Relaxed structures: FeIn2Se4

In FeIn2Se4, a fraction x of the In atoms was replaced by Ga. Every composition used one cell of 14 atoms with 4 of these sites, and the atoms and the lattice relaxed.

FeIn2Se4 (I-42m), spin-polarized, relaxed in PBEsol (VASP):
{"group": "I-42m", "cell": {"a": 5.772, "c": 11.232}, "sites": [["Fe", "2a", 0, 0, 0], ["In", "4d", 0, 0.5, 0.25], ["Se", "8i", 0.2443, 0.2443, 0.6045]]}

FeInGaSe4 (I-4), spin-polarized, relaxed in PBEsol (VASP):
{"group": "I-4", "cell": {"a": 5.602, "c": 11.121}, "sites": [["Fe", "2b", 0, 0, 0.5], ["Ga", "2d", 0, 0.5, 0.75], ["In", "2c", 0, 0.5, 0.25], ["Se", "8g", 0.226, 0.2546, 0.8902]]}

FeGa2Se4 (I-42m), spin-polarized, relaxed in PBEsol (VASP):
{"group": "I-42m", "cell": {"a": 5.416, "c": 11.112}, "sites": [["Fe", "2b", 0, 0, 0.5], ["Ga", "4d", 0, 0.5, 0.25], ["Se", "8i", 0.2364, 0.2364, 0.1151]]}
